Orthorhombic BaCa5Si2O2 from first principles

This crystal was built from Ca3SiO (Imma) by replacing 16.7% of the Ca by Ba in an ordered pattern.

VASP relaxed the cell in r2SCAN, with PBE PAW potentials (O, Si, Ca_sv, Ba_sv_GW), a 520 eV cutoff, Gaussian smearing of 0.02 eV. That geometry also served for the hybrid HSE06 (VASP).

Computing times, on virtual CPUs of a shared Intel Xeon server
Method | k-points | One run
r2SCAN (VASP) | 5×5×5 | 4.9 min on 4 CPUs
r2SCAN+D4 (VASP) | 5×5×5 | 6.1 min on 2 CPUs
r2SCAN0 (VASP) | 3×3×3 | 3.5 min on 16 CPUs
HSE06 (VASP) | 3×3×3 | 4.2 min on 16 CPUs
One run is the wall time to compute the 10-atom cell from scratch, at fixed geometry with those k-points, plus any analysis of its bands, orbitals and charges, which differs between methods.

The thermal expansion is from quasi-harmonic theory to first order, for the perfect crystal. Against 74 measured crystals, r2SCAN's mean coefficient was typically 10% off, and one time in ten 30% or more. PBEsol's was no worse, at 9% and 21%. The phonons were computed in supercells, with k-meshes of their own.

The crystal is orthorhombic (Imm2). Its primitive cell in JSON:
{"lattice_angstrom": [[-3.3885, 4.9323, 3.3925], [3.3885, -4.9323, 3.3925], [3.3885, 4.9323, -3.3925]], "species": ["O", "O", "Si", "Si", "Ba", "Ca", "Ca", "Ca", "Ca", "Ca"], "fractional": [[0.9831, 0.9975, 0.9856], [0.5119, 0.9975, 0.5144], [0.7747, 0.5247, 0.25], [0.2408, 0.4908, 0.75], [0.3066, 0.0566, 0.25], [0.6995, 0.9495, 0.75], [0.7765, 0.4978, 0.7826], [0.2152, 0.4978, 0.2213], [0.2152, 0.9939, 0.7174], [0.7765, 0.9939, 0.2787]]}

At 0 K, r2SCAN finds no imaginary vibration at the zone centre, though the machine-learned potential PET-OMAD-S finds it unstable, with imaginary vibration in a supercell of 80 atoms (down to 30i cm⁻¹). Its r2SCAN energy of mixing from Ca3SiO and Ba3SiO in the Imma structure is +67 meV/atom.

Method | Band gap (eV) | Formation energy (eV/atom) | Volume per atom (Å³) | Mean linear thermal expansion coefficient at 300 K (10⁻⁶/K)
r2SCAN | 0.30 | −1.540 | 22.68 | 12.9
HSE06 | 0.52 | n/a | n/a | n/a

In r2SCAN the valence edge is mainly Si p; the conduction edge is mainly Ca d. r2SCAN0 typically makes a semiconductor's gap 0.7 eV too wide. The hybrid r2SCAN0 in the program VASP disagrees on the band gap, giving 1.15 eV. PBEsol in the program VASP disagrees on the band gap, giving 0.00 eV.